Relaxed structures: CdHgTe2

In CdHgTe2, a fraction x of the Hg atoms was replaced by Zn. Every composition used one cell of 8 atoms with 2 of these sites, and the atoms and the lattice relaxed.

CdHgTe2 (Pmc21), relaxed in HSE06 (our DFT code):
{"group": "Pmc2_1", "cell": {"a": 4.643, "b": 8.017, "c": 7.604}, "sites": [["Cd", "2b", 0.5, 0.167, 0.9998], ["Hg", "2a", 0, 0.3337, 0.4995], ["Te", "2a", 0, 0.3329, 0.1253], ["Te", "2b", 0.5, 0.1669, 0.6254]]}

CdHgTe2 (Pmc21), relaxed in LDA (VASP):
{"group": "Pmc2_1", "cell": {"a": 4.557, "b": 7.85, "c": 7.475}, "sites": [["Cd", "2b", 0.5, 0.1664, 0.9997], ["Hg", "2a", 0, 0.3335, 0.4988], ["Te", "2a", 0, 0.3316, 0.1247], ["Te", "2b", 0.5, 0.1667, 0.6269]]}

CdHgTe2 (Pmc21), relaxed in OFR2 (VASP):
{"group": "Pmc2_1", "cell": {"a": 4.603, "b": 7.943, "c": 7.547}, "sites": [["Cd", "2b", 0.5, 0.1671, 0.9999], ["Hg", "2a", 0, 0.3332, 0.4991], ["Te", "2a", 0, 0.3323, 0.1246], ["Te", "2b", 0.5, 0.1661, 0.6265]]}

Cd2ZnHgTe4 (Pm), relaxed in HSE06 (our DFT code):
{"group": "Pm", "cell": {"a": 7.486, "b": 4.56, "c": 7.9, "beta": 90.02}, "sites": [["Cd", "1b", 0.0013, 0.5, 0.8351], ["Cd", "1b", 0.4957, 0.5, 0.1718], ["Hg", "1a", 0.4991, 0, 0.6602], ["Te", "1a", 0.1206, 0, 0.6529], ["Te", "1a", 0.6435, 0, 0.3306], ["Te", "1b", 0.1161, 0.5, 0.1807], ["Te", "1b", 0.6222, 0.5, 0.835], ["Zn", "1a", 0.0014, 0, 0.3337]]}

Cd2ZnHgTe4 (Pm), relaxed in LDA (VASP):
{"group": "Pm", "cell": {"a": 7.339, "b": 4.464, "c": 7.727, "beta": 90.03}, "sites": [["Cd", "1b", 0.0019, 0.5, 0.836], ["Cd", "1b", 0.4945, 0.5, 0.1724], ["Hg", "1a", 0.4986, 0, 0.6594], ["Te", "1a", 0.1192, 0, 0.6521], ["Te", "1a", 0.6453, 0, 0.3287], ["Te", "1b", 0.1158, 0.5, 0.1821], ["Te", "1b", 0.6232, 0.5, 0.8363], ["Zn", "1a", 0.0016, 0, 0.3329]]}

Cd2ZnHgTe4 (Pm), relaxed in OFR2 (VASP):
{"group": "Pm", "cell": {"a": 7.414, "b": 4.506, "c": 7.815, "beta": 90.03}, "sites": [["Cd", "1b", 0.0019, 0.5, 0.8363], ["Cd", "1b", 0.4946, 0.5, 0.1722], ["Hg", "1a", 0.4985, 0, 0.6588], ["Te", "1a", 0.1192, 0, 0.6517], ["Te", "1a", 0.6458, 0, 0.3289], ["Te", "1b", 0.1156, 0.5, 0.1825], ["Te", "1b", 0.6229, 0.5, 0.8361], ["Zn", "1a", 0.0014, 0, 0.3335]]}
